Relaxed structures: WAl4

Biaxial strain was applied to WAl4 in the (010) plane. Positive strain is tensile. The atoms and the rest of the lattice relaxed, so that the only stress is the imposed one.

WAl4 (Cm), relaxed in PBE (VASP):
{"group": "Cm", "cell": {"a": 5.278, "b": 17.82, "c": 5.243, "beta": 99.98}, "sites": [["Al", "2a", 0.3538, 0.5, 0.4874], ["Al", "2a", 0.4955, 0, 0.8481], ["Al", "4b", 0.1857, 0.1183, 0.7847], ["Al", "4b", 0.3155, 0.2352, 0.4177], ["Al", "4b", 0.319, 0.3764, 0.1929], ["Al", "4b", 0.3412, 0.0771, 0.3125], ["Al", "4b", 0.4764, 0.25, 0.928], ["W", "2a", 0.0093, 0, 0.0071], ["W", "4b", 0.1705, 0.3633, 0.6698]]}

WAl4 (Cm), -1% biaxial strain in the (010) plane, relaxed in PBE (VASP):
{"group": "Cm", "cell": {"a": 5.226, "b": 17.919, "c": 5.19, "beta": 99.98}, "sites": [["Al", "2a", 0.3551, 0.5, 0.4859], ["Al", "2a", 0.4941, 0, 0.8472], ["Al", "4b", 0.1867, 0.1185, 0.7859], ["Al", "4b", 0.3105, 0.234, 0.4164], ["Al", "4b", 0.3204, 0.376, 0.1939], ["Al", "4b", 0.3431, 0.0764, 0.3128], ["Al", "4b", 0.477, 0.2502, 0.9279], ["W", "2a", 0.0087, 0, 0.0061], ["W", "4b", 0.171, 0.363, 0.6704]]}

WAl4 (Cm), -0.5% biaxial strain in the (010) plane, relaxed in PBE (VASP):
{"group": "Cm", "cell": {"a": 5.252, "b": 17.872, "c": 5.217, "beta": 99.98}, "sites": [["Al", "2a", 0.3545, 0.5, 0.4867], ["Al", "2a", 0.4947, 0, 0.8476], ["Al", "4b", 0.1862, 0.1185, 0.7853], ["Al", "4b", 0.3136, 0.2347, 0.4168], ["Al", "4b", 0.3195, 0.3762, 0.1934], ["Al", "4b", 0.342, 0.0767, 0.3127], ["Al", "4b", 0.4766, 0.2501, 0.9279], ["W", "2a", 0.009, 0, 0.0066], ["W", "4b", 0.1707, 0.3632, 0.6702]]}

WAl4 (Cm), +0.5% biaxial strain in the (010) plane, relaxed in PBE (VASP):
{"group": "Cm", "cell": {"a": 5.305, "b": 17.772, "c": 5.269, "beta": 99.98}, "sites": [["Al", "2a", 0.353, 0.5, 0.4883], ["Al", "2a", 0.4962, 0, 0.8486], ["Al", "4b", 0.1852, 0.1183, 0.7839], ["Al", "4b", 0.3181, 0.3767, 0.1924], ["Al", "4b", 0.3184, 0.2359, 0.4186], ["Al", "4b", 0.3402, 0.0774, 0.3123], ["Al", "4b", 0.4762, 0.2499, 0.9281], ["W", "2a", 0.0096, 0, 0.0075], ["W", "4b", 0.1702, 0.3634, 0.6694]]}

WAl4 (Cm), +1% biaxial strain in the (010) plane, relaxed in PBE (VASP):
{"group": "Cm", "cell": {"a": 5.331, "b": 17.726, "c": 5.295, "beta": 99.98}, "sites": [["Al", "2a", 0.3523, 0.5, 0.489], ["Al", "2a", 0.4969, 0, 0.8489], ["Al", "4b", 0.1848, 0.1182, 0.7834], ["Al", "4b", 0.3171, 0.377, 0.1917], ["Al", "4b", 0.3213, 0.2366, 0.4194], ["Al", "4b", 0.3392, 0.0778, 0.3121], ["Al", "4b", 0.4758, 0.2499, 0.9283], ["W", "2a", 0.0098, 0, 0.0078], ["W", "4b", 0.17, 0.3635, 0.669]]}

WAl4 (Cm), +1% biaxial strain in the (010) plane, other dimensions held, relaxed in PBE (VASP):
{"group": "Cm", "cell": {"a": 5.331, "b": 17.82, "c": 5.295, "beta": 99.98}, "sites": [["Al", "2a", 0.3529, 0.5, 0.4894], ["Al", "2a", 0.4971, 0, 0.8491], ["Al", "4b", 0.1851, 0.1181, 0.7842], ["Al", "4b", 0.3163, 0.3772, 0.1914], ["Al", "4b", 0.3214, 0.2366, 0.4187], ["Al", "4b", 0.3391, 0.0775, 0.3131], ["Al", "4b", 0.4759, 0.25, 0.9273], ["W", "2a", 0.0103, 0, 0.0081], ["W", "4b", 0.1699, 0.3634, 0.6688]]}
